Relaxed structures: Pb2TiSnO6

In Pb2TiSnO6, every Ti atom was replaced by Zr or Hf. Each began in the structure of Pb2TiSnO6, and the atoms and the lattice relaxed within its symmetry.

Pb2ZrSnO6 (Pmm2), held on the lattice of Pb2TiSnO6, relaxed in PBE (VASP):
{"group": "Pmm2", "cell": {"a": 4.034, "b": 8.003, "c": 4.277}, "sites": [["O", "1a", 0, 0, 0.4867], ["O", "1b", 0, 0.5, 0.4824], ["O", "1c", 0.5, 0, 0.0335], ["O", "1d", 0.5, 0.5, 0.0324], ["O", "2h", 0.5, 0.2472, 0.4939], ["Pb", "2g", 0, 0.247, 0.113], ["Sn", "1c", 0.5, 0, 0.5612], ["Zr", "1d", 0.5, 0.5, 0.5705]]}
